Relaxed structures: CoPtBr6

In CoPtBr6, the spins of the Co atoms were started parallel, alternating in sign from one plane of Co to the next, or absent. Indices refer to the conventional cell of the ordered crystal (C2/m). The atoms, the lattice and the sizes of the moments relaxed in each state.

CoPtBr6 (C2/m), spins ferromagnetic, relaxed in r2SCAN+rVV10:
{"group": "C2/m", "cell": {"a": 6.41, "b": 11.081, "c": 6.321, "beta": 92.8}, "sites": [["Br", "4i", 0.1865, 0.5, 0.2524], ["Br", "8j", 0.1488, 0.1543, 0.2651], ["Co", "2a", 0, 0, 0], ["Pt", "2c", 0, 0, 0.5]]}

CoPtBr6 (C2/m), spins ferromagnetic, relaxed in rVV10:
{"group": "C2/m", "cell": {"a": 6.397, "b": 10.992, "c": 6.422, "beta": 95.11}, "sites": [["Br", "4i", 0.1773, 0.5, 0.2394], ["Br", "8j", 0.1506, 0.158, 0.267], ["Co", "2a", 0, 0, 0], ["Pt", "2c", 0, 0, 0.5]]}

CoPtBr6 (C2/m), spins alternating (001) planes, relaxed in r2SCAN+rVV10:
{"group": "C2/m", "cell": {"a": 6.41, "b": 11.079, "c": 6.322, "beta": 93.14}, "sites": [["Br", "4i", 0.1865, 0.5, 0.2506], ["Br", "8j", 0.1488, 0.1543, 0.2661], ["Co", "2a", 0, 0, 0], ["Pt", "2c", 0, 0, 0.5]]}

CoPtBr6 (C2/m), spins alternating (001) planes, relaxed in rVV10:
{"group": "C2/m", "cell": {"a": 6.402, "b": 10.978, "c": 6.428, "beta": 95.91}, "sites": [["Br", "4i", 0.1774, 0.5, 0.235], ["Br", "8j", 0.1506, 0.1581, 0.2691], ["Co", "2a", 0, 0, 0], ["Pt", "2c", 0, 0, 0.5]]}

CoPtBr6 (C2/m), spins alternating (010) planes, relaxed in r2SCAN+rVV10:
{"group": "C2/m", "cell": {"a": 6.411, "b": 11.078, "c": 6.321, "beta": 93.29}, "sites": [["Br", "4i", 0.1863, 0.5, 0.2499], ["Br", "8j", 0.1487, 0.1543, 0.2663], ["Co", "2a", 0, 0, 0], ["Pt", "2c", 0, 0, 0.5]]}

CoPtBr6 (C2/m), spins alternating (010) planes, relaxed in rVV10:
{"group": "C2/m", "cell": {"a": 6.399, "b": 10.981, "c": 6.422, "beta": 95.82}, "sites": [["Br", "4i", 0.177, 0.5, 0.2355], ["Br", "8j", 0.1506, 0.1581, 0.2687], ["Co", "2a", 0, 0, 0], ["Pt", "2c", 0, 0, 0.5]]}

CoPtBr6 (started in C2/m), spins alternating (110) planes, relaxed in r2SCAN+rVV10:
{"group": "P-1", "cell": {"a": 6.32, "b": 6.399, "c": 6.4, "alpha": 119.92, "beta": 91.23, "gamma": 91.6}, "sites": [["Br", "2i", 0.2523, 0.6863, 0.6865], ["Br", "2i", 0.2643, 0.9944, 0.3031], ["Br", "2i", 0.2661, 0.3033, 0.9948], ["Co", "1a", 0, 0, 0], ["Pt", "1d", 0.5, 0, 0]]}

CoPtBr6 (started in C2/m), spins alternating (110) planes, relaxed in rVV10:
{"group": "P-1", "cell": {"a": 6.351, "b": 6.356, "c": 6.421, "alpha": 92.33, "beta": 92.9, "gamma": 119.6}, "sites": [["Br", "2i", 0.0078, 0.6915, 0.7342], ["Br", "2i", 0.3094, 0.9933, 0.2687], ["Br", "2i", 0.323, 0.3228, 0.7611], ["Co", "1a", 0, 0, 0], ["Pt", "1b", 0, 0, 0.5]]}

CoPtBr6 (C2/m), no spin, relaxed in r2SCAN+rVV10:
{"group": "C2/m", "cell": {"a": 6.336, "b": 10.869, "c": 6.194, "beta": 95.19}, "sites": [["Br", "4i", 0.1807, 0.5, 0.1898], ["Br", "8j", 0.1446, 0.1529, 0.2574], ["Co", "2a", 0, 0, 0], ["Pt", "2c", 0, 0, 0.5]]}

CoPtBr6 (C2/m), no spin, relaxed in rVV10:
{"group": "C2/m", "cell": {"a": 6.362, "b": 10.792, "c": 6.334, "beta": 95.93}, "sites": [["Br", "4i", 0.179, 0.5, 0.185], ["Br", "8j", 0.1491, 0.1567, 0.2603], ["Co", "2a", 0, 0, 0], ["Pt", "2c", 0, 0, 0.5]]}
